Relaxed structures: BaAl4

One point defect at a time was put into strained BaAl4: Al vacancy (4-fold site); Al vacancy (5-fold site); Ba vacancy. The perfect cell has 25 atoms. Its lattice was held, and the atoms relaxed.

BaAl4 (I4/mmm), under +1.5% of biaxial strain in the (001) plane, relaxed in LDA (Quantum ESPRESSO):
{"group": "I4/mmm", "cell": {"a": 4.544, "c": 11.032}, "sites": [["Al", "4d", 0, 0.5, 0.25], ["Al", "4e", 0, 0, 0.381], ["Ba", "2a", 0, 0, 0]]}

A neutral Al vacancy (4-fold site) in BaAl4 (I4/mmm), under +1.5% of biaxial strain in the (001) plane, 25-atom cell, relaxed in LDA (Quantum ESPRESSO) (doubtful):
{"group": "I-4", "cell": {"a": 10.161, "c": 11.032}, "sites": [["Al", "2c", 0, 0.5, 0.25], ["Al", "4e", 0, 0, 0.1202], ["Al", "8g", 0.0925, 0.2075, 0.2501], ["Al", "8g", 0.0997, 0.6952, 0.3896], ["Al", "8g", 0.0999, 0.7039, 0.6314], ["Al", "8g", 0.1072, 0.195, 0.7493], ["Ba", "2b", 0, 0, 0.5], ["Ba", "8g", 0.1004, 0.7005, 0.9912]]}

A neutral Al vacancy (5-fold site) in BaAl4 (I4/mmm), under +1.5% of biaxial strain in the (001) plane, 25-atom cell, relaxed in LDA (Quantum ESPRESSO):
{"group": "I4", "cell": {"a": 10.161, "c": 11.032}, "sites": [["Al", "2a", 0, 0, 0.595], ["Al", "4b", 0, 0.5, 0.4501], ["Al", "8c", 0.0923, 0.1868, 0.9437], ["Al", "8c", 0.0943, 0.1946, 0.4515], ["Al", "8c", 0.1016, 0.7029, 0.0781], ["Al", "8c", 0.1083, 0.6983, 0.3207], ["Ba", "2a", 0, 0, 0.2037], ["Ba", "8c", 0.1004, 0.6972, 0.7015]]}

A neutral Ba vacancy in BaAl4 (I4/mmm), under +1.5% of biaxial strain in the (001) plane, 25-atom cell, relaxed in LDA (Quantum ESPRESSO):
{"group": "I4/m", "cell": {"a": 10.161, "c": 11.032}, "sites": [["Al", "4d", 0, 0.5, 0.25], ["Al", "4e", 0, 0, 0.3825], ["Al", "16i", 0.0989, 0.1984, 0.2499], ["Al", "16i", 0.0997, 0.7035, 0.1185], ["Ba", "8h", 0.0998, 0.6991, 0.5]]}
